Relaxed structures: TiTaN2

Biaxial strain was applied to TiTaN2 in the (001) plane. Positive strain is tensile. The atoms and the rest of the lattice relaxed, so that the only stress is the imposed one.

TiTaN2 (P4/mmm), +1% biaxial strain in the (001) plane, relaxed in PBEsol (VASP):
{"group": "P4/mmm", "cell": {"a": 3.078, "c": 4.271}, "sites": [["N", "1a", 0, 0, 0], ["N", "1d", 0.5, 0.5, 0.5], ["Ta", "1c", 0.5, 0.5, 0], ["Ti", "1b", 0, 0, 0.5]]}

TiTaN2 (P4/mmm), +2% biaxial strain in the (001) plane, relaxed in PBEsol (VASP):
{"group": "P4/mmm", "cell": {"a": 3.108, "c": 4.259}, "sites": [["N", "1a", 0, 0, 0], ["N", "1d", 0.5, 0.5, 0.5], ["Ta", "1c", 0.5, 0.5, 0], ["Ti", "1b", 0, 0, 0.5]]}

TiTaN2 (P4/mmm), +3% biaxial strain in the (001) plane, relaxed in PBEsol (VASP):
{"group": "P4/mmm", "cell": {"a": 3.139, "c": 4.247}, "sites": [["N", "1a", 0, 0, 0], ["N", "1d", 0.5, 0.5, 0.5], ["Ta", "1c", 0.5, 0.5, 0], ["Ti", "1b", 0, 0, 0.5]]}

TiTaN2 (P4/mmm), +3% biaxial strain in the (001) plane, other dimensions held, relaxed in PBEsol (VASP):
{"group": "P4/mmm", "cell": {"a": 3.139, "c": 4.288}, "sites": [["N", "1a", 0, 0, 0], ["N", "1d", 0.5, 0.5, 0.5], ["Ta", "1c", 0.5, 0.5, 0], ["Ti", "1b", 0, 0, 0.5]]}
